Relaxed structures: Rh2O3

The amount of P in Rh2O3 was varied, by putting it in place of one O atom in cells of 20 and 10 atoms. In each cell the atoms and the lattice relaxed.

P substituting for O in Rh2O3 (R-3c), 8.33% P, relaxed in PBE:
{"group": "C2", "cell": {"a": 9.06, "b": 5.303, "c": 9.842, "beta": 106.03}, "sites": [["O", "2a", 0, 0.6766, 0], ["O", "4c", 0.0835, 0.0328, 0.2329], ["O", "4c", 0.1123, 0.5139, 0.7627], ["O", "4c", 0.1497, 0.7269, 0.5031], ["O", "4c", 0.1531, 0.2177, 0.0001], ["O", "4c", 0.2386, 0.5727, 0.245], ["P", "2b", 0, 0.1899, 0.5], ["Rh", "4c", 0.0412, 0.3703, 0.1412], ["Rh", "4c", 0.0545, 0.8813, 0.6548], ["Rh", "4c", 0.1957, 0.8688, 0.1005], ["Rh", "4c", 0.2085, 0.3824, 0.6038]]}

P substituting for O in Rh2O3 (R-3c), 16.7% P, relaxed in PBE:
10
Lattice="-5.2859 0.0649 -0.1335 -2.5868 -4.6102 -0.1335 2.7425 1.5834 4.9327" pbc="T T T"
Rh -2.658 -1.533 0.144
O -3.64 -3.048 1.111
O -3.392 0.212 1.088
P -0.768 -1.631 1.166
Rh 0.091 0.054 2.189
Rh -5.219 -3.001 2.506
O -4.388 -1.286 3.499
O -1.492 0.041 3.507
O -1.699 -3.195 3.625
Rh -2.487 -1.423 4.492
